Relaxed structures: Zr

In pure Zr, a fraction x of the Zr atoms was replaced by Ti. Every composition used one cell of 4 atoms, and the atoms and the lattice relaxed.

Zr (Fm-3m), relaxed in LDA (Quantum ESPRESSO):
{"group": "Fm-3m", "cell": {"a": 4.419}, "sites": [["Zr", "4a", 0, 0, 0]]}

Zr3Ti (Pm-3m), relaxed in PBEsol (VASP):
{"group": "Pm-3m", "cell": {"a": 4.37}, "sites": [["Ti", "1a", 0, 0, 0], ["Zr", "3c", 0, 0.5, 0.5]]}

ZrTi (P4/mmm), relaxed in PBEsol (VASP):
{"group": "P4/mmm", "cell": {"a": 3.048, "c": 4.185}, "sites": [["Ti", "1a", 0, 0, 0], ["Zr", "1d", 0.5, 0.5, 0.5]]}

ZrTi (P4/mmm), relaxed in LDA (Quantum ESPRESSO):
{"group": "P4/mmm", "cell": {"a": 3.019, "c": 4.128}, "sites": [["Ti", "1a", 0, 0, 0], ["Zr", "1d", 0.5, 0.5, 0.5]]}

ZrTi (P4/mmm), relaxed in r2SCAN (VASP):
{"group": "P4/mmm", "cell": {"a": 3.09, "c": 4.253}, "sites": [["Ti", "1a", 0, 0, 0], ["Zr", "1d", 0.5, 0.5, 0.5]]}

ZrTi3 (Pm-3m), relaxed in PBEsol (VASP):
{"group": "Pm-3m", "cell": {"a": 4.159}, "sites": [["Ti", "3d", 0, 0, 0.5], ["Zr", "1b", 0.5, 0.5, 0.5]]}
